Relaxed structures: In2GaAl4P7

In In2GaAl4P7, every P atom was replaced by N, As or Sb. Each began in the structure of In2GaAl4P7, and the atoms and the lattice relaxed within its symmetry.

In2GaAl4As7 (Imm2), held on the lattice of In2GaAl4P7, relaxed in PBE (VASP):
{"group": "Imm2", "cell": {"a": 3.977, "b": 27.855, "c": 5.635}, "sites": [["Al", "4d", 0, 0.2179, 0.0014], ["Al", "4d", 0, 0.3544, 0.9997], ["As", "2a", 0, 0, 0.2599], ["As", "4d", 0, 0.1503, 0.2631], ["As", "4d", 0, 0.2863, 0.261], ["As", "4d", 0, 0.4273, 0.2203], ["Ga", "2b", 0, 0.5, 0.9964], ["In", "4d", 0, 0.0752, 0.0012]]}
